Monoclinic Au8Ba2Bi3As from first principles

Au8Ba2Bi3As was derived from Li4BaBi2 (R-3m) by replacing 25% of the Bi by Sb in an ordered pattern, then replacing Li by Au, then replacing Sb by As.

Structure relaxed by PBEsol in the program VASP. Also run on that structure: r2SCAN (GPAW). Relaxed separately: the machine-learned potential MACE-MPA-0.

Computing times, on virtual CPUs of a shared Intel Xeon server
Method | k-points | One run
PBEsol (VASP) | 7×5×4 | not given
r2SCAN (GPAW) | 7×5×4 | 11 min on 8 CPUs
MACE-MPA-0 | n/a | under 1 s on 1 CPU
One run is the wall time to compute the 14-atom cell from scratch, at fixed geometry with those k-points, plus any analysis of its bands, orbitals and charges, which differs between methods.

The density of states is a broadened average over interpolated bands, and can be 20% or more from the value at the Fermi level itself. The k-mesh alone can make changes of about 3% in the density of states, so its trend here is hardly resolved.

The crystal is monoclinic (Pm). Its primitive cell in POSCAR format:
Au8Ba2Bi3As
1.0
2.3993 -4.1557 0
7.2277 4.1729 0.4959
2.8658 1.6546 8.5649
Au Ba As Bi
8 2 1 3
Direct
0.5 0.3351 0.4325
0 0.8058 0.4161
0.5 0.6616 0.5872
0 0.1749 0.5807
0 0.5321 0.3005
0.5 0.0236 0.3355
0 0.4417 0.702
0.5 0.9805 0.6956
0 0.0219 0.9814
0.5 0.4913 0.9964
0.5 0.3032 0.7382
0 0.7818 0.743
0.5 0.7311 0.2377
0 0.2153 0.2533

At 0 K, MACE-MPA-0 finds a vibration that is very soft or unstable.

Property | PBEsol | MACE-MPA-0 | r2SCAN
Formation energy (eV/atom) | −0.272 | −0.279 | n/a
Volume per atom (Å³) | 23.94 | 26.48 | n/a
Bulk modulus (GPa) | n/a | 37 | n/a
Density of states within 0.4 eV of E_F (states/eV per atom) | 0.31 | n/a | 0.26

It has no band gap in PBEsol.